Relaxed structures: InGa3Te4

In InGa3Te4, one Te atom in 16 (site 2 of 4) was replaced by S, As or Bi. All runs used one cell of 32 atoms, in which the atoms and the lattice relaxed.

S substituting for Te (site 2 of 4) in InGa3Te4 (P3m1), 1 in 16, relaxed in PBE+D3(BJ) (VASP):
{"group": "P3m1", "cell": {"a": 8.226, "c": 16.697}, "sites": [["Ga", "1a", 0, 0, 0.4297], ["Ga", "1a", 0, 0, 0.5759], ["Ga", "1c", "2/3", "1/3", 0.9161], ["Ga", "3d", 0.165, 0.33, 0.9195], ["Ga", "3d", 0.5006, 0.0012, 0.5734], ["Ga", "3d", 0.5011, 0.0022, 0.4273], ["In", "1c", "2/3", "1/3", 0.0721], ["In", "3d", 0.1609, 0.3217, 0.0765], ["S", "1a", 0, 0, 0.144], ["Te", "1a", 0, 0, 0.8409], ["Te", "1b", "1/3", "2/3", 0.3534], ["Te", "1b", "1/3", "2/3", 0.6482], ["Te", "3d", 0.0031, 0.5016, 0.8433], ["Te", "3d", 0.3304, 0.1652, 0.3519], ["Te", "3d", 0.3351, 0.1675, 0.6504], ["Te", "3d", 0.5011, 0.0022, 0.1641]]}

As substituting for Te (site 2 of 4) in InGa3Te4 (P3m1), 1 in 16, spin-polarized, relaxed in PBE+D3(BJ) (VASP):
{"group": "P3m1", "cell": {"a": 8.286, "c": 16.362}, "sites": [["As", "1a", 0, 0, 0.1656], ["Ga", "1a", 0, 0, 0.4247], ["Ga", "1a", 0, 0, 0.5745], ["Ga", "1c", "2/3", "1/3", 0.9164], ["Ga", "3d", 0.1658, 0.3315, 0.9199], ["Ga", "3d", 0.5006, 0.0011, 0.5738], ["Ga", "3d", 0.5011, 0.0022, 0.4239], ["In", "1c", "2/3", "1/3", 0.0764], ["In", "3d", 0.153, 0.306, 0.0804], ["Te", "1a", 0, 0, 0.8407], ["Te", "1b", "1/3", "2/3", 0.35], ["Te", "1b", "1/3", "2/3", 0.6492], ["Te", "3d", 0.0019, 0.501, 0.8425], ["Te", "3d", 0.0034, 0.5017, 0.1621], ["Te", "3d", 0.3316, 0.1658, 0.3476], ["Te", "3d", 0.3335, 0.1668, 0.6506]]}

Bi substituting for Te (site 2 of 4) in InGa3Te4 (P3m1), 1 in 16, spin-polarized, relaxed in PBE+D3(BJ) (VASP):
{"group": "P3m1", "cell": {"a": 8.272, "c": 16.715}, "sites": [["Bi", "1a", 0, 0, 0.1806], ["Ga", "1a", 0, 0, 0.4295], ["Ga", "1a", 0, 0, 0.5757], ["Ga", "1c", "2/3", "1/3", 0.9162], ["Ga", "3d", 0.0008, 0.5004, 0.5755], ["Ga", "3d", 0.0016, 0.5008, 0.4292], ["Ga", "3d", 0.1662, 0.3323, 0.915], ["In", "1c", "2/3", "1/3", 0.0731], ["In", "3d", 0.1561, 0.3122, 0.0714], ["Te", "1a", 0, 0, 0.8381], ["Te", "1b", "1/3", "2/3", 0.3532], ["Te", "1b", "1/3", "2/3", 0.651], ["Te", "3d", 0.0055, 0.5028, 0.1579], ["Te", "3d", 0.3337, 0.1668, 0.6501], ["Te", "3d", 0.3341, 0.167, 0.3547], ["Te", "3d", 0.5003, 0.0007, 0.8402]]}
